Relaxed structures: Ga3AlP2As2

Films of Ga3AlP2As2 with (11-20) faces were cut to different thicknesses. Each has the bulk's composition, and bare surfaces. Indices refer to the conventional cell of the ordered crystal (R3m). The in-plane lattice was held at the bulk's, and all atoms relaxed.

Ga3AlP2As2 (R3m), relaxed in PBEsol (VASP):
{"group": "R3m", "cell": {"a": 3.926, "c": 38.506}, "sites": [["Al", "3a", 0, 0, 0.5], ["As", "3a", 0, 0, 0.5637], ["As", "3a", 0, 0, 0.811], ["Ga", "3a", 0, 0, 0.2527], ["Ga", "3a", 0, 0, 0.7474], ["Ga", "3a", 0, 0, 0], ["P", "3a", 0, 0, 0.0613], ["P", "3a", 0, 0, 0.3138]]}

The (11-20) surface of Ga3AlP2As2 (R3m), 3.9 Å film, relaxed in PBEsol (VASP):
16
Lattice="13.0341 0 0 -1.1825 6.6963 0 0 0 14.9631" pbc="T T F"
As 6.635 4.754 6.173
As 3.031 6.548 6.189
P 0.667 1.491 6.371
P 10.193 3.068 6.379
Ga 2.824 1.554 7.237
Ga 12.344 3.159 7.247
Ga 8.838 4.767 7.199
Al 5.246 6.465 7.227
Al 5.837 3.117 7.736
Ga 2.233 4.902 7.726
Ga 11.753 6.507 7.716
Ga 9.429 1.419 7.764
P 0.076 4.839 8.592
P 9.601 6.416 8.584
As 7.227 1.406 8.79
As 3.622 3.2 8.774

The (11-20) surface of Ga3AlP2As2 (R3m), 5.9 Å film, relaxed in PBEsol (VASP):
24
Lattice="13.0341 0 0 -1.1825 6.6963 0 0 0 16.9261" pbc="T T F"
As 6.569 4.566 6.202
As 2.894 6.228 6.202
P 0.536 1.259 6.348
P 10.117 2.938 6.348
Ga 2.797 1.483 6.838
Al 5.236 6.496 6.835
Ga 12.359 3.166 6.91
Ga 8.878 4.836 6.893
Ga 0.087 0.198 8.463
As 7.217 1.443 8.463
Ga 9.662 1.883 8.463
As 3.624 3.12 8.463
Al 6.058 3.628 8.463
P 0.061 4.792 8.463
Ga 2.403 5.263 8.463
P 9.595 6.454 8.463
Ga 12.359 3.166 10.016
Ga 8.878 4.836 10.033
Ga 2.797 1.483 10.089
Al 5.236 6.496 10.091
P 0.536 1.259 10.578
P 10.117 2.938 10.578
As 6.569 4.566 10.725
As 2.894 6.228 10.724

The (11-20) surface of Ga3AlP2As2 (R3m), 7.9 Å film, relaxed in PBEsol (VASP):
32
Lattice="13.0341 0 0 -1.1825 6.6963 0 0 0 18.8892" pbc="T T F"
As 6.586 4.581 6.142
As 2.889 6.23 6.157
P 0.521 1.254 6.361
P 10.117 2.937 6.374
Ga 2.769 1.424 6.926
Al 5.204 6.425 6.926
Ga 12.333 3.12 7.037
Ga 8.851 4.792 7.003
Al 6.009 3.512 8.282
Ga 2.36 5.167 8.321
Ga 0.055 0.118 8.384
Ga 9.615 1.79 8.38
As 7.189 1.373 8.515
As 3.592 3.058 8.498
P 0.038 4.74 8.528
P 9.575 6.398 8.525
P 0.629 1.392 10.361
P 10.166 3.05 10.364
As 6.598 4.721 10.374
As 3.001 6.406 10.391
Ga -0.536 3.466 10.505
Ga 9.024 5.138 10.509
Al 6.6 0.164 10.607
Ga 2.952 1.819 10.568
Ga 9.442 1.444 11.886
Ga 11.742 6.468 11.852
Al 5.796 3.077 11.963
Ga 2.178 4.772 11.963
P -0.07 4.602 12.528
P 9.525 6.285 12.515
As 7.178 1.233 12.747
As 3.48 2.882 12.732

The (11-20) surface of Ga3AlP2As2 (R3m), 9.8 Å film, relaxed in PBEsol (VASP):
40
Lattice="13.0341 0 0 -1.1825 6.6963 0 0 0 20.8522" pbc="T T F"
As 6.577 4.539 6.162
As 2.864 6.182 6.167
P 0.492 1.213 6.39
P 10.1 2.91 6.4
Ga 2.747 1.388 6.891
Al 5.192 6.399 6.875
Ga 12.318 3.095 7.029
Ga 8.841 4.773 7.002
Al 6.002 3.495 8.323
Ga 0.051 0.111 8.446
As 7.198 1.367 8.42
Ga 9.622 1.789 8.435
As 3.583 3.045 8.425
Ga 2.349 5.15 8.357
P 0.029 4.729 8.504
P 9.573 6.394 8.509
Al 6.567 0.111 10.426
P 0.599 1.34 10.426
Ga 2.931 1.772 10.426
P 10.151 3.007 10.426
Ga -0.541 3.439 10.426
As 6.58 4.665 10.426
Ga 9.006 5.108 10.426
As 2.965 6.348 10.426
P 0.029 4.729 12.348
P 9.573 6.394 12.343
Ga 0.051 0.111 12.406
As 7.198 1.367 12.432
Ga 9.622 1.789 12.417
As 3.583 3.045 12.427
Al 6.002 3.495 12.529
Ga 2.349 5.15 12.495
Ga 12.318 3.095 13.823
Ga 8.841 4.773 13.85
Ga 2.747 1.388 13.961
Al 5.192 6.399 13.977
P 0.492 1.213 14.463
P 10.1 2.91 14.452
As 6.577 4.539 14.69
As 2.864 6.182 14.685
